Relaxed structures: Ge5C

In Ge5C, every Ge atom was replaced by Si or Sn. Each began in the structure of Ge5C, and the atoms and the lattice relaxed within its symmetry.

Ge5C (I-4m2), relaxed in optB88-vdW (VASP):
{"group": "I-4m2", "cell": {"a": 3.818, "c": 16.482}, "sites": [["C", "2d", 0, 0.5, 0.75], ["Ge", "2a", 0, 0, 0], ["Ge", "4e", 0, 0, 0.3151], ["Ge", "4f", 0, 0.5, 0.092]]}

Ge5C (I-4m2), relaxed in OFR2 (VASP):
{"group": "I-4m2", "cell": {"a": 3.734, "c": 16.05}, "sites": [["C", "2d", 0, 0.5, 0.75], ["Ge", "2a", 0, 0, 0], ["Ge", "4e", 0, 0, 0.3158], ["Ge", "4f", 0, 0.5, 0.0918]]}

Ge5C (I-4m2), relaxed in HSE06 (our DFT code):
{"group": "I-4m2", "cell": {"a": 3.746, "c": 16.097}, "sites": [["C", "2d", 0, 0.5, 0.75], ["Ge", "2a", 0, 0, 0], ["Ge", "4e", 0, 0, 0.3156], ["Ge", "4f", 0, 0.5, 0.0919]]}

Si5C (I-4m2), relaxed in optB88-vdW (VASP):
{"group": "I-4m2", "cell": {"a": 3.601, "c": 15.506}, "sites": [["C", "2d", 0, 0.5, 0.75], ["Si", "2a", 0, 0, 0], ["Si", "4e", 0, 0, 0.3152], ["Si", "4f", 0, 0.5, 0.0921]]}

Si5C (I-4m2), relaxed in HSE06 (our DFT code):
{"group": "I-4m2", "cell": {"a": 3.573, "c": 15.412}, "sites": [["C", "2d", 0, 0.5, 0.75], ["Si", "2a", 0, 0, 0], ["Si", "4e", 0, 0, 0.3144], ["Si", "4f", 0, 0.5, 0.0923]]}

Sn5C (I-4m2), relaxed in r2SCAN (our DFT code):
{"group": "I-4m2", "cell": {"a": 4.228, "c": 18.872}, "sites": [["C", "2d", 0, 0.5, 0.75], ["Sn", "2a", 0, 0, 0], ["Sn", "4e", 0, 0, 0.3074], ["Sn", "4f", 0, 0.5, 0.0947]]}

Sn5C (I-4m2), relaxed in PBEsol (our DFT code):
{"group": "I-4m2", "cell": {"a": 4.177, "c": 19.03}, "sites": [["C", "2d", 0, 0.5, 0.75], ["Sn", "2a", 0, 0, 0], ["Sn", "4e", 0, 0, 0.3057], ["Sn", "4f", 0, 0.5, 0.095]]}

Sn5C (I-4m2), relaxed in optB88-vdW (VASP):
{"group": "I-4m2", "cell": {"a": 4.244, "c": 19.343}, "sites": [["C", "2d", 0, 0.5, 0.75], ["Sn", "2a", 0, 0, 0], ["Sn", "4e", 0, 0, 0.3065], ["Sn", "4f", 0, 0.5, 0.0947]]}

Sn5C (I-4m2), relaxed in OFR2 (VASP):
{"group": "I-4m2", "cell": {"a": 4.197, "c": 18.795}, "sites": [["C", "2d", 0, 0.5, 0.75], ["Sn", "2a", 0, 0, 0], ["Sn", "4e", 0, 0, 0.3073], ["Sn", "4f", 0, 0.5, 0.0947]]}

Sn5C (I-4m2), relaxed in HSE06 (our DFT code):
{"group": "I-4m2", "cell": {"a": 4.21, "c": 18.841}, "sites": [["C", "2d", 0, 0.5, 0.75], ["Sn", "2a", 0, 0, 0], ["Sn", "4e", 0, 0, 0.3074], ["Sn", "4f", 0, 0.5, 0.0947]]}

Si5C (I-4m2), held on the lattice of Ge5C, relaxed in r2SCAN (our DFT code):
{"group": "I-4m2", "cell": {"a": 3.748, "c": 16.099}, "sites": [["C", "2d", 0, 0.5, 0.75], ["Si", "2a", 0, 0, 0], ["Si", "4e", 0, 0, 0.3169], ["Si", "4f", 0, 0.5, 0.0914]]}

Si5C (I-4m2), held on the lattice of Ge5C, relaxed in PBEsol (our DFT code):
{"group": "I-4m2", "cell": {"a": 3.74, "c": 16.121}, "sites": [["C", "2d", 0, 0.5, 0.75], ["Si", "2a", 0, 0, 0], ["Si", "4e", 0, 0, 0.316], ["Si", "4f", 0, 0.5, 0.0918]]}

Si5C (I-4m2), held on the lattice of Ge5C, relaxed in optB88-vdW (VASP):
{"group": "I-4m2", "cell": {"a": 3.818, "c": 16.482}, "sites": [["C", "2d", 0, 0.5, 0.75], ["Si", "2a", 0, 0, 0], ["Si", "4e", 0, 0, 0.3177], ["Si", "4f", 0, 0.5, 0.0912]]}

Si5C (I-4m2), held on the lattice of Ge5C, relaxed in OFR2 (VASP):
{"group": "I-4m2", "cell": {"a": 3.734, "c": 16.053}, "sites": [["C", "2d", 0, 0.5, 0.75], ["Si", "2a", 0, 0, 0], ["Si", "4e", 0, 0, 0.317], ["Si", "4f", 0, 0.5, 0.0914]]}

Si5C (I-4m2), held on the lattice of Ge5C, relaxed in HSE06 (our DFT code):
{"group": "I-4m2", "cell": {"a": 3.746, "c": 16.1}, "sites": [["C", "2d", 0, 0.5, 0.75], ["Si", "2a", 0, 0, 0], ["Si", "4e", 0, 0, 0.3165], ["Si", "4f", 0, 0.5, 0.0916]]}
